Relaxed structures: CaMg6In4

In CaMg6In4, one In atom in 12 (6-fold site) was replaced by Zn or Cd. All runs used one cell of 33 atoms, in which the atoms and the lattice relaxed.

CaMg6In4 (P-6m2), relaxed in PBEsol:
{"group": "P-6m2", "cell": {"a": 8.282, "c": 4.553}, "sites": [["Ca", "1a", 0, 0, 0], ["In", "1c", "1/3", "2/3", 0], ["In", "3k", 0.3943, 0.1971, 0.5], ["Mg", "3j", 0.5331, 0.0663, 0], ["Mg", "3k", 0.2052, 0.4105, 0.5]]}

CaMg6In4 (P-6m2), relaxed in r2SCAN:
{"group": "P-6m2", "cell": {"a": 8.311, "c": 4.582}, "sites": [["Ca", "1a", 0, 0, 0], ["In", "1c", "1/3", "2/3", 0], ["In", "3k", 0.3924, 0.1962, 0.5], ["Mg", "3j", 0.5334, 0.0668, 0], ["Mg", "3k", 0.2064, 0.4128, 0.5]]}

CaMg6In4 (P-6m2), relaxed in HSE06:
{"group": "P-6m2", "cell": {"a": 8.349, "c": 4.604}, "sites": [["Ca", "1a", 0, 0, 0], ["In", "1c", "1/3", "2/3", 0], ["In", "3k", 0.396, 0.198, 0.5], ["Mg", "3j", 0.5326, 0.0652, 0], ["Mg", "3k", 0.2061, 0.4122, 0.5]]}

Zn substituting for In (6-fold site) in CaMg6In4 (P-6m2), 1 in 12, relaxed in PBEsol:
33
Lattice="8.2831 -0.1032 4.5432 -4.2309 7.1217 4.5432 -4.0528 -7.0197 4.5444" pbc="T T T"
Mg -2.61 3.333 4.224
Ca 0.126 -0.073 4.544
Mg 4.174 0.386 4.462
Mg 1.752 -3.809 4.626
Ca -4.286 6.859 4.698
Mg -1.535 -3.777 4.868
Mg -4.192 0.594 4.863
In -1.854 -6.029 6.735
In -1.997 1.47 6.711
Mg 0.432 2.987 6.718
In 3.823 4.668 6.681
Zn 0.788 -5.135 6.816
Mg -4.109 -4.175 6.841
Mg -5.736 -1.369 6.816
Mg -2.492 -1.375 6.79
Mg 2.831 -1.263 6.811
In 3.05 1.669 6.785
In -4.151 3.645 6.845
Mg -1.723 5.301 6.82
In 0.241 -2.4 6.896
Mg 5.912 -1.971 6.912
In 6.011 0.891 6.919
Mg 3.569 -4.457 6.951
Mg -1.55 -3.803 8.764
Mg -4.152 0.675 8.812
Ca 0.2 0.178 8.932
In 4.138 -2.479 9.105
In -4.068 -2.243 9.07
Mg 2.458 3.259 9.087
In 0.037 4.657 9.087
Mg 1.569 -3.866 9.363
Mg -2.64 -0.76 11.224
In 1.921 1.373 11.493

Zn substituting for In (6-fold site) in CaMg6In4 (P-6m2), 1 in 12, relaxed in r2SCAN:
33
Lattice="8.3024 -0.0785 4.5776 -4.2192 7.1508 4.5776 -4.0796 -7.066 4.5711" pbc="T T T"
Mg -2.599 3.326 4.259
Mg 4.19 0.414 4.505
Mg 1.739 -3.831 4.646
Ca 0.109 -0.06 4.575
Ca -4.263 6.905 4.72
Mg -1.547 -3.812 4.896
Mg -4.178 0.592 4.892
In 3.852 4.7 6.746
In -1.855 -6.058 6.794
Mg -2.513 -1.399 6.844
In -2.002 1.462 6.782
In 3.052 1.69 6.841
Mg 0.421 3.016 6.781
Zn 0.823 -5.183 6.861
Mg -4.122 -4.186 6.878
In 0.242 -2.427 6.928
Mg 5.904 -1.947 6.947
Mg -5.739 -1.395 6.861
Mg 2.831 -1.255 6.86
In 6.037 0.929 6.946
In -4.154 3.667 6.888
Mg -1.714 5.33 6.868
Mg 3.594 -4.408 6.981
Mg -1.549 -3.816 8.825
Mg -4.163 0.66 8.88
Ca 0.193 0.166 9.008
In -4.09 -2.274 9.131
In 4.15 -2.461 9.169
Mg 2.469 3.292 9.153
In 0.033 4.699 9.153
Mg 1.572 -3.865 9.419
Mg -2.682 -0.82 11.318
In 1.941 1.391 11.56

Zn substituting for In (6-fold site) in CaMg6In4 (P-6m2), 1 in 12, relaxed in HSE06:
33
Lattice="8.3407 -0.0683 4.5906 -4.2295 7.1891 4.5906 -4.1086 -7.1163 4.586" pbc="T T T"
Mg -2.614 3.356 4.258
Mg 4.206 0.41 4.52
Ca 0.141 -0.079 4.589
Mg 1.75 -3.845 4.658
Ca -4.311 6.949 4.721
Mg -1.551 -3.822 4.928
Mg -4.212 0.588 4.921
In -1.876 -6.11 6.784
In -2.001 1.463 6.773
Mg 0.431 3.026 6.797
Zn 0.801 -5.205 6.882
Mg -4.146 -4.225 6.898
Mg -5.776 -1.407 6.882
Mg -2.521 -1.41 6.866
Mg 2.842 -1.237 6.888
In 3.117 1.737 6.861
In -4.174 3.624 6.908
Mg -1.735 5.35 6.881
Mg 3.613 -4.418 7.004
In 0.247 -2.434 6.98
Mg 5.937 -1.951 6.971
In 6.075 0.936 6.995
In -6.393 1.468 7.026
Mg -1.572 -3.859 8.836
Mg -4.164 0.652 8.889
Ca 0.169 0.194 9.048
In 4.165 -2.468 9.2
In -4.117 -2.298 9.155
Mg 2.473 3.322 9.18
In 0.032 4.731 9.18
Mg 1.587 -3.902 9.466
In -0.234 -2.379 11.329
Mg -2.704 -0.844 11.35

Cd substituting for In (6-fold site) in CaMg6In4 (P-6m2), 1 in 12, relaxed in PBEsol:
33
Lattice="8.2685 -0.0224 4.5534 -4.1536 7.1496 4.5534 -4.1214 -7.1384 4.5651" pbc="T T T"
Mg -1.65 -3.822 4.549
Mg -2.483 3.35 4.544
Ca 0.015 -0.014 4.557
Ca 8.264 -0.023 4.555
Mg -4.147 0.467 4.571
Mg 4.141 0.463 4.559
Mg 2.48 3.332 4.566
In -1.651 -5.728 6.843
Cd 1.602 -5.689 6.84
Mg 4.079 -4.269 6.826
In 0.01 -2.852 6.837
Mg -5.71 -1.467 6.84
Mg -2.529 -1.471 6.826
Mg 2.551 -1.486 6.838
Mg 5.726 -1.512 6.844
In -5.868 1.408 6.828
In -2.44 1.416 6.828
In 2.458 1.4 6.838
In 5.818 1.376 6.84
Mg 0.015 2.939 6.824
In -4.141 4.313 6.83
In 4.111 4.348 6.84
Mg -1.595 5.676 6.83
Mg 1.578 5.745 6.842
Mg -4.116 -4.221 6.854
Mg 1.645 -3.831 9.14
In -4.11 -2.363 9.121
In 4.134 -2.428 9.112
Ca -0.006 -0.004 9.113
Mg -4.139 0.494 9.093
Mg -2.489 3.324 9.109
Mg 2.466 3.323 9.111
In -0.011 4.753 9.111

Cd substituting for In (6-fold site) in CaMg6In4 (P-6m2), 1 in 12, relaxed in r2SCAN:
33
Lattice="8.2973 -0.0228 4.5844 -4.1684 7.1743 4.5844 -4.1345 -7.1612 4.5947" pbc="T T T"
Mg -1.648 -3.837 4.575
Ca 0.015 -0.013 4.588
Ca 8.29 -0.028 4.587
Mg -4.159 0.474 4.603
Mg 4.148 0.467 4.597
Mg 2.495 3.34 4.601
Mg -2.494 3.358 4.573
In -1.662 -5.748 6.887
Cd 1.61 -5.708 6.885
Mg 4.095 -4.264 6.874
Mg -4.129 -4.218 6.898
In 0.009 -2.855 6.883
Mg -5.714 -1.479 6.885
Mg -2.55 -1.483 6.873
Mg 2.575 -1.504 6.884
Mg 5.733 -1.528 6.89
In -5.903 1.405 6.872
In -2.433 1.417 6.876
In 2.454 1.396 6.887
In 5.85 1.37 6.884
Mg 0.017 2.967 6.87
In -4.154 4.345 6.873
In 4.125 4.38 6.888
Mg -1.582 5.69 6.876
Mg 1.568 5.753 6.886
Mg -4.159 0.5 9.145
Mg 1.647 -3.838 9.21
In -4.122 -2.371 9.181
In 4.151 -2.435 9.174
Ca -0.003 0.002 9.173
Mg -2.503 3.342 9.163
Mg 2.48 3.331 9.172
In -0.008 4.768 9.172

Cd substituting for In (6-fold site) in CaMg6In4 (P-6m2), 1 in 12, relaxed in HSE06:
33
Lattice="8.34 -0.0297 4.6036 -4.1958 7.2078 4.6036 -4.1532 -7.1935 4.6198" pbc="T T T"
Mg -1.666 -3.851 4.597
Mg 1.68 -3.84 4.602
Ca 0.012 -0.014 4.609
Mg -4.183 0.463 4.621
Mg 4.159 0.455 4.616
Mg -2.498 3.381 4.597
Mg 2.496 3.358 4.621
Ca -4.191 7.2 4.606
In -1.656 -5.765 6.922
Cd 1.61 -5.732 6.919
Mg 4.132 -4.292 6.902
Mg -4.151 -4.243 6.932
In 0.006 -2.887 6.916
Mg -5.746 -1.485 6.919
Mg -2.56 -1.487 6.906
Mg 2.586 -1.515 6.915
Mg 5.766 -1.533 6.922
In -5.913 1.421 6.901
In -2.479 1.435 6.912
In 2.48 1.409 6.919
In 5.852 1.389 6.91
Mg 0.008 2.97 6.9
In -4.182 4.346 6.903
In 4.147 4.37 6.921
Mg -1.596 5.715 6.907
Mg 1.581 5.765 6.92
In 4.173 -2.456 9.215
In -4.141 -2.382 9.226
Ca 0.004 -0.01 9.215
Mg -4.194 0.489 9.19
Mg 2.478 3.348 9.213
In -0.013 4.786 9.213
Mg 1.66 -3.846 9.252
